Relaxed structures: Li2PtOsO6

One point defect at a time was put into Li2PtOsO6: Li vacancy; Pt vacancy. The perfect cell has 40 atoms. Its lattice was held, and the atoms relaxed.

A neutral Li vacancy in Li2PtOsO6 (R-3), 40-atom cell, relaxed in PBE (VASP):
{"group": "R3", "cell": {"a": 10.274, "c": 13.351}, "sites": [["Li", "3a", 0, 0, 0.7791], ["Li", "9b", 0.0014, 0.499, 0.7841], ["Li", "9b", 0.1671, 0.8324, 0.5499], ["O", "9b", 0.0097, 0.3538, 0.9146], ["O", "9b", 0.0112, 0.8212, 0.2488], ["O", "9b", 0.0114, 0.8533, 0.9166], ["O", "9b", 0.0176, 0.174, 0.4165], ["O", "9b", 0.0186, 0.6785, 0.4193], ["O", "9b", 0.1554, 0.4778, 0.4173], ["O", "9b", 0.1593, 0.0113, 0.0813], ["O", "9b", 0.1743, 0.1571, 0.5859], ["Os", "3a", 0, 0, 0.0019], ["Os", "9b", 0.0037, 0.5029, 0.9993], ["Pt", "3a", 0, 0, 0.5015], ["Pt", "9b", 0.1672, 0.8324, 0.8332]]}

A neutral Pt vacancy in Li2PtOsO6 (R-3), 40-atom cell, relaxed in PBE (VASP):
{"group": "R-3", "cell": {"a": 10.274, "c": 13.351}, "sites": [["Li", "6c", 0, 0, 0.1832], ["Li", "18f", 0.0072, 0.5067, 0.711], ["O", "18f", 0.0048, 0.3529, 0.4088], ["O", "18f", 0.0053, 0.8222, 0.7506], ["O", "18f", 0.0111, 0.8511, 0.4192], ["O", "18f", 0.0216, 0.1819, 0.9066], ["Os", "3b", 0, 0, 0.5], ["Os", "9d", 0, 0.5, 0.5], ["Pt", "9e", 0, 0.5, 0]]}
